Relaxed structures: Sn3Si2

Biaxial strain was applied to Sn3Si2 in the (001) plane. Positive strain is tensile. Indices refer to the conventional cell of the ordered crystal (Cm). The atoms and the rest of the lattice relaxed, so that the only stress is the imposed one.

Sn3Si2 (Cm), -1% biaxial strain in the (001) plane, relaxed in r2SCAN (VASP):
{"group": "Cm", "cell": {"a": 14.122, "b": 4.283, "c": 10.58, "beta": 118.42}, "sites": [["Si", "2a", 0.0036, 0, 0.2763], ["Si", "2a", 0.1024, 0.5, 0.8901], ["Si", "2a", 0.3066, 0.5, 0.4443], ["Si", "2a", 0.4868, 0.5, 0.488], ["Sn", "2a", 0.085, 0.5, 0.634], ["Sn", "2a", 0.1924, 0, 0.0382], ["Sn", "2a", 0.1994, 0, 0.3104], ["Sn", "2a", 0.2996, 0.5, 0.6849], ["Sn", "2a", 0.4109, 0, 0.8581], ["Sn", "2a", 0.4134, 0, 0.1256]]}

Sn3Si2 (Cm), -1% biaxial strain in the (001) plane, relaxed in PBEsol (VASP):
{"group": "Cm", "cell": {"a": 14.065, "b": 4.272, "c": 10.542, "beta": 118.4}, "sites": [["Si", "2a", 0.0036, 0, 0.2762], ["Si", "2a", 0.1026, 0.5, 0.8901], ["Si", "2a", 0.3064, 0.5, 0.444], ["Si", "2a", 0.487, 0.5, 0.4883], ["Sn", "2a", 0.0849, 0.5, 0.6338], ["Sn", "2a", 0.1922, 0, 0.0382], ["Sn", "2a", 0.1994, 0, 0.3104], ["Sn", "2a", 0.2996, 0.5, 0.6849], ["Sn", "2a", 0.4108, 0, 0.8583], ["Sn", "2a", 0.4135, 0, 0.1259]]}

Sn3Si2 (Cm), -2% biaxial strain in the (001) plane, relaxed in r2SCAN (VASP):
{"group": "Cm", "cell": {"a": 13.98, "b": 4.24, "c": 10.593, "beta": 117.81}, "sites": [["Si", "2a", 0.013, 0, 0.5121], ["Si", "2a", 0.1935, 0, 0.5554], ["Si", "2a", 0.3974, 0, 0.1104], ["Si", "2a", 0.4965, 0.5, 0.7234], ["Sn", "2a", 0.0864, 0.5, 0.8743], ["Sn", "2a", 0.0895, 0.5, 0.1413], ["Sn", "2a", 0.2002, 0, 0.3154], ["Sn", "2a", 0.3004, 0.5, 0.6901], ["Sn", "2a", 0.308, 0.5, 0.9618], ["Sn", "2a", 0.4151, 0, 0.3656]]}

Sn3Si2 (Cm), -2% biaxial strain in the (001) plane, relaxed in PBEsol (VASP):
{"group": "Cm", "cell": {"a": 13.923, "b": 4.229, "c": 10.564, "beta": 117.77}, "sites": [["Si", "2a", 0.0035, 0, 0.2764], ["Si", "2a", 0.1028, 0.5, 0.8895], ["Si", "2a", 0.3063, 0.5, 0.4443], ["Si", "2a", 0.4873, 0.5, 0.4882], ["Sn", "2a", 0.0848, 0.5, 0.6342], ["Sn", "2a", 0.1918, 0, 0.0383], ["Sn", "2a", 0.1996, 0, 0.3097], ["Sn", "2a", 0.2998, 0.5, 0.6844], ["Sn", "2a", 0.4104, 0, 0.859], ["Sn", "2a", 0.4136, 0, 0.1259]]}

Sn3Si2 (Cm), -3% biaxial strain in the (001) plane, relaxed in r2SCAN (VASP):
{"group": "Cm", "cell": {"a": 13.837, "b": 4.197, "c": 10.609, "beta": 117.2}, "sites": [["Si", "2a", 0.0127, 0, 0.5122], ["Si", "2a", 0.1936, 0, 0.5552], ["Si", "2a", 0.3971, 0, 0.1109], ["Si", "2a", 0.4966, 0.5, 0.7232], ["Sn", "2a", 0.0862, 0.5, 0.8743], ["Sn", "2a", 0.0899, 0.5, 0.1407], ["Sn", "2a", 0.2, 0, 0.3158], ["Sn", "2a", 0.3002, 0.5, 0.6907], ["Sn", "2a", 0.3083, 0.5, 0.9617], ["Sn", "2a", 0.4153, 0, 0.3653]]}

Sn3Si2 (Cm), -3% biaxial strain in the (001) plane, relaxed in PBEsol (VASP):
{"group": "Cm", "cell": {"a": 13.781, "b": 4.186, "c": 10.592, "beta": 117.11}, "sites": [["Si", "2a", 0.0034, 0, 0.2768], ["Si", "2a", 0.1031, 0.5, 0.8888], ["Si", "2a", 0.3062, 0.5, 0.4446], ["Si", "2a", 0.4877, 0.5, 0.4881], ["Sn", "2a", 0.0846, 0.5, 0.6347], ["Sn", "2a", 0.1913, 0, 0.0383], ["Sn", "2a", 0.1998, 0, 0.309], ["Sn", "2a", 0.3001, 0.5, 0.684], ["Sn", "2a", 0.41, 0, 0.8599], ["Sn", "2a", 0.4138, 0, 0.126]]}

Sn3Si2 (Cm), -3% biaxial strain in the (001) plane, other dimensions held, relaxed in r2SCAN (VASP):
{"group": "Cm", "cell": {"a": 13.837, "b": 4.197, "c": 10.494, "beta": 118.28}, "sites": [["Si", "2a", 0.0035, 0, 0.2769], ["Si", "2a", 0.1029, 0.5, 0.8894], ["Si", "2a", 0.3063, 0.5, 0.4441], ["Si", "2a", 0.4872, 0.5, 0.4881], ["Sn", "2a", 0.0849, 0.5, 0.6346], ["Sn", "2a", 0.1919, 0, 0.0384], ["Sn", "2a", 0.1993, 0, 0.3093], ["Sn", "2a", 0.2996, 0.5, 0.6839], ["Sn", "2a", 0.4105, 0, 0.8593], ["Sn", "2a", 0.4138, 0, 0.1258]]}

Sn3Si2 (Cm), -3% biaxial strain in the (001) plane, other dimensions held, relaxed in PBEsol (VASP):
{"group": "Cm", "cell": {"a": 13.781, "b": 4.186, "c": 10.451, "beta": 118.26}, "sites": [["Si", "2a", 0.0036, 0, 0.2769], ["Si", "2a", 0.103, 0.5, 0.8894], ["Si", "2a", 0.3061, 0.5, 0.4436], ["Si", "2a", 0.4875, 0.5, 0.4886], ["Sn", "2a", 0.0849, 0.5, 0.6344], ["Sn", "2a", 0.1917, 0, 0.0383], ["Sn", "2a", 0.1992, 0, 0.3092], ["Sn", "2a", 0.2997, 0.5, 0.6838], ["Sn", "2a", 0.4104, 0, 0.8596], ["Sn", "2a", 0.4138, 0, 0.1262]]}
